Relaxed structures: GdFe2Sb2

Films of GdFe2Sb2 with (101) faces were cut to different thicknesses. Each has the bulk's composition, and bare surfaces. Indices refer to the conventional cell of the ordered crystal (I4/mmm). The in-plane lattice was held at the bulk's, and all atoms relaxed.

The (101) surface of GdFe2Sb2 (I4/mmm), 3.8 Å film, spin-polarized, relaxed in PBE (VASP):
5
Lattice="7.4071 0.0004 0 -1.0381 3.7812 0 0 0 15.8495" pbc="T T F"
Sb 0.325 2.122 6.532
Fe 2.338 0.642 7.257
Gd 5.331 3.497 7.925
Fe 1.954 2.57 8.593
Sb 3.967 1.089 9.317

The (101) surface of GdFe2Sb2 (I4/mmm), 7.5 Å film, spin-polarized, relaxed in PBE (VASP):
10
Lattice="7.4071 0.0004 0 -1.0381 3.7812 0 0 0 19.6208" pbc="T T F"
Sb 0.314 2.119 6.276
Fe 1.905 0.523 7.435
Gd 5.745 3.61 8.215
Sb 3.842 1.055 8.917
Fe 1.388 2.414 8.958
Fe 1.866 0.512 10.663
Sb 6.819 1.872 10.703
Gd 3.878 3.098 11.406
Fe 1.349 2.404 12.186
Sb 2.94 0.807 13.345
